Relaxed structures: Ba2CuTlO5

In Ba2CuTlO5, every Ba atom was replaced by Sr or Pb. Each began in the structure of Ba2CuTlO5, and the atoms and the lattice relaxed within its symmetry.

Ba2CuTlO5 (P4/mmm), unstable to distortion according to a learned potential, relaxed in PBE (GPAW):
{"group": "P4/mmm", "cell": {"a": 3.845, "c": 9.73}, "sites": [["Ba", "2h", 0.5, 0.5, 0.2807], ["Cu", "1b", 0, 0, 0.5], ["O", "1c", 0.5, 0.5, 0], ["O", "2e", 0, 0.5, 0.5], ["O", "2g", 0, 0, 0.2124], ["Tl", "1a", 0, 0, 0]]}

Sr2CuTlO5 (P4/mmm), relaxed in PBE (GPAW):
{"group": "P4/mmm", "cell": {"a": 3.752, "c": 9.065}, "sites": [["Cu", "1b", 0, 0, 0.5], ["O", "1c", 0.5, 0.5, 0], ["O", "2e", 0, 0.5, 0.5], ["O", "2g", 0, 0, 0.2301], ["Sr", "2h", 0.5, 0.5, 0.2866], ["Tl", "1a", 0, 0, 0]]}

Sr2CuTlO5 (P4/mmm), held on the lattice of Ba2CuTlO5, relaxed in PBE (GPAW):
{"group": "P4/mmm", "cell": {"a": 3.845, "c": 9.731}, "sites": [["Cu", "1b", 0, 0, 0.5], ["O", "1c", 0.5, 0.5, 0], ["O", "2e", 0, 0.5, 0.5], ["O", "2g", 0, 0, 0.2176], ["Sr", "2h", 0.5, 0.5, 0.2814], ["Tl", "1a", 0, 0, 0]]}
